Relaxed structures: SnSi2Ge3

Films of SnSi2Ge3 with (010) faces were cut to different thicknesses. Hydrogen caps every broken bond. Indices refer to the conventional cell of the ordered crystal (Imm2). On the cubic axes of the simpler crystal in which Si and Sn aren't told apart, (010) is of the type {110}. The in-plane lattice was held at the bulk's, and all atoms relaxed.

The (010) surface of SnSi2Ge3 (Imm2), 6.1 Å film, hydrogen-capped, relaxed in PBE (CP2K):
10
Lattice="5.8175 0.0005 0 -0.0003 4.11 0 0 0 19.7291" pbc="T T F"
H 3.576 2.055 6.453
H 0.936 0 6.708
Ge 4.442 2.055 7.729
Si 5.762 0 7.831
Ge 1.23 0 9.865
Sn 2.856 2.055 9.865
Si 5.762 0 11.898
Ge 4.442 2.055 12
H 0.936 0 13.021
H 3.576 2.055 13.276

The (010) surface of SnSi2Ge3 (Imm2), 12.1 Å film, hydrogen-capped, relaxed in PBE (CP2K):
16
Lattice="5.8175 0.0005 0 -0.0003 4.11 0 0 0 25.8003" pbc="T T F"
H 3.596 2.055 6.403
H 0.957 0 6.679
Ge 4.458 2.055 7.682
Si 5.776 0 7.796
Ge 1.237 0 9.844
Sn 2.874 2.055 9.826
Si 5.793 0 11.911
Ge 4.43 2.055 12.01
Ge 1.521 0 13.79
Si 2.884 2.055 13.89
Sn 5.783 0 15.975
Ge 4.145 2.055 15.957
Si 2.867 2.055 18.004
Ge 1.549 0 18.118
H 3.866 2.055 19.121
H 0.687 0 19.398

The (010) surface of SnSi2Ge3 (Imm2), 18.2 Å film, hydrogen-capped, relaxed in PBE (CP2K):
22
Lattice="5.8175 0.0005 0 -0.0003 4.11 0 0 0 31.8716" pbc="T T F"
H 3.599 2.055 6.365
H 0.962 0 6.634
Ge 4.465 2.055 7.642
Si 5.782 0 7.753
Ge 1.245 0 9.8
Sn 2.882 2.055 9.787
Si 5.801 0 11.868
Ge 4.439 2.055 11.973
Ge 1.532 0 13.745
Si 2.893 2.055 13.855
Sn 5.797 0 15.936
Ge 4.149 2.055 15.936
Si 2.893 2.055 18.016
Ge 1.532 0 18.127
Ge 4.439 2.055 19.898
Si 5.801 0 20.004
Ge 1.245 0 22.071
Sn 2.882 2.055 22.084
Si 5.782 0 24.118
Ge 4.465 2.055 24.23
H 0.962 0 25.238
H 3.599 2.055 25.507
